Relaxed structures: Ba2SrCaSe4

In Ba2SrCaSe4, every Sr atom was replaced by Mg or Cd. Each began in the structure of Ba2SrCaSe4, and the atoms and the lattice relaxed within its symmetry.

Ba2SrCaSe4 (P2/m), relaxed in AM05 (VASP):
{"group": "P2/m", "cell": {"a": 7.743, "b": 4.472, "c": 7.761, "beta": 109.42}, "sites": [["Ba", "1a", 0, 0, 0], ["Ba", "1e", 0.5, 0.5, 0], ["Ca", "1g", 0.5, 0, 0.5], ["Se", "2m", 0.2501, 0, 0.7327], ["Se", "2n", 0.2626, 0.5, 0.2709], ["Sr", "1f", 0, 0.5, 0.5]]}

Ba2MgCaSe4 (P2/m), relaxed in PBEsol (our DFT code):
{"group": "P2/m", "cell": {"a": 7.49, "b": 4.318, "c": 7.495, "beta": 109.53}, "sites": [["Ba", "1a", 0, 0, 0], ["Ba", "1e", 0.5, 0.5, 0], ["Ca", "1g", 0.5, 0, 0.5], ["Mg", "1f", 0, 0.5, 0.5], ["Se", "2m", 0.2297, 0, 0.7118], ["Se", "2n", 0.2542, 0.5, 0.2822]]}

Ba2MgCaSe4 (P2/m), relaxed in AM05 (VASP):
{"group": "P2/m", "cell": {"a": 7.519, "b": 4.335, "c": 7.528, "beta": 109.53}, "sites": [["Ba", "1a", 0, 0, 0], ["Ba", "1e", 0.5, 0.5, 0], ["Ca", "1g", 0.5, 0, 0.5], ["Mg", "1f", 0, 0.5, 0.5], ["Se", "2m", 0.2295, 0, 0.7118], ["Se", "2n", 0.254, 0.5, 0.2821]]}

Ba2CdCaSe4 (P2/m), relaxed in PBEsol (our DFT code):
{"group": "P2/m", "cell": {"a": 7.494, "b": 4.35, "c": 7.595, "beta": 110.23}, "sites": [["Ba", "1a", 0, 0, 0], ["Ba", "1f", 0, 0.5, 0.5], ["Ca", "1g", 0.5, 0, 0.5], ["Cd", "1e", 0.5, 0.5, 0], ["Se", "2m", 0.2869, 0, 0.768], ["Se", "2n", 0.2774, 0.5, 0.2599]]}

Ba2CdCaSe4 (P2/m), relaxed in AM05 (VASP):
{"group": "P2/m", "cell": {"a": 7.537, "b": 4.366, "c": 7.636, "beta": 110.31}, "sites": [["Ba", "1a", 0, 0, 0], ["Ba", "1f", 0, 0.5, 0.5], ["Ca", "1g", 0.5, 0, 0.5], ["Cd", "1e", 0.5, 0.5, 0], ["Se", "2m", 0.2869, 0, 0.7681], ["Se", "2n", 0.2765, 0.5, 0.2605]]}

Ba2CdCaSe4 (P2/m), held on the lattice of Ba2SrCaSe4, relaxed in r2SCAN (our DFT code):
{"group": "P2/m", "cell": {"a": 7.805, "b": 4.507, "c": 7.829, "beta": 109.4}, "sites": [["Ba", "1a", 0, 0, 0], ["Ba", "1e", 0.5, 0.5, 0], ["Ca", "1g", 0.5, 0, 0.5], ["Cd", "1f", 0, 0.5, 0.5], ["Se", "2m", 0.2336, 0, 0.7152], ["Se", "2n", 0.2583, 0.5, 0.2767]]}

Ba2CdCaSe4 (P2/m), held on the lattice of Ba2SrCaSe4, relaxed in PBEsol (our DFT code):
{"group": "P2/m", "cell": {"a": 7.702, "b": 4.449, "c": 7.72, "beta": 109.42}, "sites": [["Ba", "1a", 0, 0, 0], ["Ba", "1e", 0.5, 0.5, 0], ["Ca", "1g", 0.5, 0, 0.5], ["Cd", "1f", 0, 0.5, 0.5], ["Se", "2m", 0.2329, 0, 0.7144], ["Se", "2n", 0.2584, 0.5, 0.2763]]}

Ba2CdCaSe4 (P2/m), held on the lattice of Ba2SrCaSe4, relaxed in AM05 (VASP):
{"group": "P2/m", "cell": {"a": 7.743, "b": 4.472, "c": 7.761, "beta": 109.42}, "sites": [["Ba", "1a", 0, 0, 0], ["Ba", "1e", 0.5, 0.5, 0], ["Ca", "1g", 0.5, 0, 0.5], ["Cd", "1f", 0, 0.5, 0.5], ["Se", "2m", 0.2331, 0, 0.7147], ["Se", "2n", 0.2589, 0.5, 0.2755]]}
